Monoclinic IrGe from first principles

IrGe was derived from CoGe (C2/m) by replacing Co by Ir.

How was it computed?
We optimised the atoms and lattice with plane-wave PBEsol in VASP, keeping the symmetry. For comparison we relaxed it with the hybrid HSE06 (our DFT code), the machine-learned potential SevenNet-l3i5 and r2SCAN (our DFT code).

Computing times, on virtual CPUs of a shared AMD EPYC server
Method | k-points | One run
PBEsol (VASP) | 11×11×8 | not given
r2SCAN (our DFT code) | 11×11×8 | 50 s on 2 CPUs
HSE06 (our DFT code) | 9×9×7 | 65 s on 12 CPUs
RPA@r2SCAN (VASP) | n/a | not given
SevenNet-l3i5 | n/a | under 1 s on 1 CPU
One run is the wall time to compute the 8-atom cell from scratch, at fixed geometry with those k-points, plus any analysis of its bands, orbitals and charges, which differs between methods. The RPA's time for a cell covers about twenty starts of its program, on the primitive cell and several k-meshes, which count as one run.

A machine-learned potential finds that this structure, once disturbed, distorts and gains at least 25 meV per atom. HSE06 tends to make a metal's bands too wide and its moments too large, so a GGA is often nearer to measurement. The density of states is a broadened average over interpolated bands, and can be 20% or more from the value at the Fermi level itself.

Where are the atoms?
The crystal is monoclinic, C2/m (No. 12), with a = 12.383 Å, b = 3.810 Å, c = 5.440 Å, β = 97.9°. Its sites are Ir 2a (0, 0, 0), 2c (0, 0, 1/2), 4i (0.2006, 0, 0.312); Ge 4i (0.1814, 0, 0.812), 4i (0.5722, 0, 0.276).

What does the calculation predict?
Property | PBEsol | HSE06 | SevenNet-l3i5 | r2SCAN
Formation energy (eV/atom) | −0.231 | −0.337 | −0.256 | −0.209
Volume per atom (Å³) | 15.89 | 15.84 | 16.21 | 16.03
Bulk modulus (GPa) | n/a | n/a | 193 | 201
Density of states at E_F (states/eV per atom) | 0.36 | 0.26 | n/a | 0.32
Shear modulus (GPa) | n/a | n/a | 47 | 93
Debye temperature from elasticity (K) | n/a | n/a | 247 | 343
Highest phonon at Γ (cm⁻¹) | n/a | n/a | 256 | 294

It has no band gap in PBEsol. It has none in HSE06 either.

What has been measured?
A sample of this composition has been made, with a cell that fits Pnma (Hirai et al., 2013).

What is known of its stability?
At 0 K, PBEsol in our DFT code finds it unstable, with imaginary vibration at the zone centre (down to 69i cm⁻¹). The RPA's numerical error is about 5 meV per atom in a crystal with a clear gap and 15 in one without, or at times three times that, so it doesn't resolve smaller differences. In RPA@r2SCAN (VASP), at the PBEsol geometry and so with some strain energy, this crystal's formation energy from the elements is −0.192 eV/atom.